Crystal record: GaAsP2S6 (R3)

This crystal was built from GaAsP2Se6 (R3; itself made from SnPS3 by substitution) by replacing Se by S.

Method
rVV10: plane-wave DFT (our DFT code), gave the structure
PBE0@PBE: hybrid DFT (GPAW), at the rVV10 geometry
r2SCAN+rVV10: meta-GGA DFT (our DFT code), relaxed for itself

Computing times, on virtual CPUs of a shared Intel Xeon (Granite Rapids) server
Method | k-points | One run
rVV10 (our DFT code) | 5×5×5 | 79 s on 1 CPU
r2SCAN+rVV10 (our DFT code) | 5×5×5 | 88 s on 1 CPU
PBE0@PBE (GPAW) | 3×3×3 | not given
One run is the wall time to compute the 10-atom cell from scratch, at fixed geometry with those k-points, plus any analysis of its bands, orbitals and charges, which differs between methods.

A machine-learned potential finds that this structure, once disturbed, distorts and gains at least 28 meV per atom. The PBE0@PBE k-mesh misses a band edge, which was reached by a step of 0.12 eV along the rVV10 bands. The formation energy's elemental references include orthorhombic P and the S8 molecule. In rVV10, the conduction edge lies off the points of symmetry and was only roughly located, which at times puts the electron mass 10% or more off. The geometry comes from the rVV10 functional, which tends to make lattice constants too large, by up to about 3%.

Structure
data_GaAsP2S6
_symmetry_space_group_name_H-M 'R3'
_symmetry_Int_Tables_number 146
_cell_length_a 6.424
_cell_length_b 6.424
_cell_length_c 19.509
_cell_angle_alpha 90
_cell_angle_beta 90
_cell_angle_gamma 120
loop_
_atom_site_label
_atom_site_fract_x
_atom_site_fract_y
_atom_site_fract_z
P1 0 0 0.4424
P2 0 0 0.5583
Ga1 0 0 0.8282
As1 0 0 0.1694
S1 0.0576 0.3336 0.0784
S2 0.3034 0.3456 0.2555

Stability
At 0 K, rVV10 finds it unstable against strain, though r2SCAN+rVV10 finds no imaginary vibration at the zone centre.

Properties
Band gap (eV): rVV10 gives 0.93, PBE0@PBE gives 2.11, r2SCAN+rVV10 gives 0.89
Formation energy (eV/atom): rVV10 gives −0.288
Volume per atom (Å³): rVV10 gives 23.24, r2SCAN+rVV10 gives 22.60
Harmonic-mean electron mass (m_e): rVV10 gives 1.255

In rVV10 the gap is indirect; the valence edge is mainly S p and Ga s; the conduction edge is mainly As p and S p.